Relaxed structures: Fe3PO7

One point defect at a time was put into Fe3PO7: O vacancy (3-fold site); Fe vacancy; Cu interstitial. The perfect cell has 33 atoms. Its lattice was held, and the atoms relaxed.

A neutral O vacancy (3-fold site) in Fe3PO7 (R3m), 33-atom cell, spin-polarized, not the ground state, relaxed in PBE (VASP):
32
Lattice="0 0 6.9805 8.1575 0 0 4.0788 7.0646 0" pbc="T T T"
O 8.244 1.411 0.352
O 11.058 6.284 0.352
O 5.391 6.307 0.713
O 4.216 2.275 0.782
O 6.748 3.684 0.846
O 8.341 6.443 0.846
O 9.723 3.806 1.196
Fe 6.845 5.467 1.505
Fe 8.2 2.719 1.751
Fe 9.903 5.669 1.751
P 4.262 2.249 2.343
O 5.566 1.496 2.715
O 3.02 1.485 2.841
O 4.303 3.707 2.841
O 7.918 4.848 3.056
O 8.335 1.695 3.397
O 10.857 6.063 3.397
Fe 6.72 0.83 4.075
Fe 1.798 0.93 4.212
Fe 4.173 5.043 4.212
P 7.677 4.987 4.606
O 6.297 4.333 4.904
O 7.553 6.509 4.904
O 8.833 4.32 5.351
O 4.41 6.873 5.392
O 5.699 1.419 5.599
O 2.454 1.688 5.821
O 3.844 4.096 5.821
Fe 4.073 0.687 6.404
Fe 5.52 3.194 6.404
Fe 2.117 3.488 6.355
P 4.215 6.986 6.966

A neutral Fe vacancy in Fe3PO7 (R3m), 33-atom cell, spin-polarized, not the ground state, relaxed in PBE (VASP):
32
Lattice="0 0 6.9805 8.1575 0 0 4.0788 7.0646 0" pbc="T T T"
O 8.296 1.554 0.339
O 5.494 6.408 0.339
O 11.113 6.416 0.604
O 4.222 2.437 0.858
O 9.707 3.89 0.954
O 8.222 6.461 0.954
O 6.787 3.918 1.073
Fe 9.815 5.667 1.742
Fe 8.336 2.846 1.753
Fe 6.633 5.797 1.753
O 2.465 1.423 2.387
P 3.784 2.185 2.377
O 4.93 1.377 3.056
O 7.636 1.933 3.053
O 3.657 3.581 3.056
O 8.262 4.77 3.07
O 5.492 5.646 3.053
O 10.732 6.196 3.358
Fe 6.465 0.911 4.095
Fe 4.021 5.143 4.095
P 8.245 4.76 4.662
O 9.53 4.033 5.109
O 8.257 6.236 5.109
O 6.981 4.031 5.158
O 12.146 7.012 5.366
O 5.708 1.526 5.794
O 2.724 1.573 5.803
O 4.176 4.18 5.794
Fe 4.134 0.592 6.395
Fe 2.579 3.284 6.395
Fe 5.782 3.338 6.532
P 0.086 0.049 6.911

A neutral Cu interstitial in Fe3PO7 (R3m), 33-atom cell, spin-polarized, not the ground state, relaxed in PBE (VASP):
34
Lattice="0 0 6.9805 8.1575 0 0 4.0788 7.0646 0" pbc="T T T"
O 5.556 6.208 0.305
O 8.306 1.34 0.485
O 11.145 6.251 0.475
O 4.042 2.377 0.702
Cu 6.176 1.137 0.784
O 6.695 3.736 1.011
O 9.786 3.766 1.02
O 8.27 6.464 1.01
Fe 8.27 2.854 1.784
Fe 9.819 5.536 1.783
Fe 6.692 5.556 1.757
P 4.072 2.359 2.277
O 5.4 1.594 2.641
O 2.849 1.594 2.774
O 4.12 3.802 2.772
O 8.226 4.671 3.02
O 5.671 6.144 3.284
O 8.181 1.775 3.374
O 10.712 6.162 3.368
Fe 4.125 5.233 4.048
Fe 1.612 0.875 4.05
Fe 6.61 0.895 4.112
P 8.201 4.689 4.603
O 6.916 3.961 5.029
O 8.182 6.168 5.024
O 9.459 3.969 5.088
O 4.157 7.019 5.359
O 2.528 1.441 5.659
O 4.1 4.152 5.655
O 5.687 1.428 5.779
Fe 4.022 0.452 6.366
Fe 2.532 3.251 6.372
Fe 5.703 3.358 6.366
P 4.274 6.947 6.922
